Relaxed structures: Ga3Al3NP5

One point defect at a time was put into Ga3Al3NP5: Al-on-Ga antisite (next to 2 N and 2 P); P-on-Ga antisite (next to 2 N and 2 P). The perfect cell has 36 atoms. Its lattice was held, and the atoms relaxed.

A neutral Al-on-Ga antisite (next to 2 N and 2 P) in Ga3Al3NP5 (Cm), 36-atom cell, relaxed in PBE (VASP):
36
Lattice="-2.4639 0 8.6506 -7.0049 -5.6807 0.0036 7.0049 -5.6807 -0.0036" pbc="T T T"
P 4.465 -7.574 0.199
P -2.535 -5.673 0.158
P 4.47 -3.795 0.154
P 1.08 -9.478 0.716
P 1.08 -5.671 0.716
P 1.087 -1.894 0.683
Ga 0.807 -7.574 2.082
Ga -6.217 -5.704 2.084
Ga 0.788 -3.764 2.08
Ga -2.045 -9.438 2.499
Ga -2.045 -5.711 2.499
Al -1.9 -1.894 2.545
N -1.008 -7.574 3.043
N -1.012 -3.668 3.044
N -1.012 -0.119 3.044
P 2.808 -7.574 3.433
P -4.25 -5.683 3.489
P 2.755 -3.785 3.486
Ga -4.472 -7.574 4.848
Ga 2.527 -5.706 4.811
Ga -4.478 -3.762 4.815
Al -0.733 -7.574 4.945
Al -7.737 -5.7 4.944
Al -0.732 -3.768 4.941
P 0.397 -9.474 5.804
P 0.397 -5.674 5.804
P 0.411 -1.894 5.837
P -2.679 -7.574 6.314
P 4.313 -5.684 6.293
P -2.692 -3.783 6.296
Al -2.95 -9.475 7.635
Al -2.95 -5.673 7.635
Al -2.984 -1.894 7.632
Al -6.28 -7.574 8.226
Al 0.714 -5.694 8.217
Al -6.29 -3.774 8.221

A neutral P-on-Ga antisite (next to 2 N and 2 P) in Ga3Al3NP5 (Cm), 36-atom cell, relaxed in PBE (VASP):
36
Lattice="-2.4639 0 8.6506 -7.0049 -5.6807 0.0036 7.0049 -5.6807 -0.0036" pbc="T T T"
P -2.556 -5.72 0.168
P 4.449 -3.748 0.165
P 4.441 -7.574 0.308
P 1.077 -9.459 0.635
P 1.077 -5.689 0.635
P 1.054 -1.894 0.818
Ga 0.748 -7.574 1.998
Ga -6.241 -5.583 2.109
Ga 0.764 -3.885 2.105
Ga -1.967 -9.366 2.523
Ga -1.967 -5.782 2.523
P -2.171 -1.894 2.525
N -0.996 -7.574 3.032
N -0.915 -10.939 3.105
N -0.915 -4.21 3.105
P 2.762 -7.574 3.347
P -4.232 -5.687 3.44
P 2.773 -3.78 3.437
Ga -4.523 -7.574 4.802
Ga 2.591 -5.658 4.801
Ga -4.414 -3.81 4.804
Al -0.708 -7.574 4.933
Al -0.715 -3.879 4.948
Al -7.72 -5.589 4.952
P 0.482 -9.416 5.846
P 0.482 -5.732 5.846
P 0.343 -1.894 5.762
P -2.699 -7.574 6.244
P 4.329 -5.704 6.326
P -2.676 -3.764 6.329
Al -3.002 -9.45 7.596
Al -3.002 -5.698 7.596
Al -2.943 -1.894 7.73
Al -6.363 -7.574 8.196
Al 0.728 -5.661 8.238
Al -6.277 -3.807 8.242
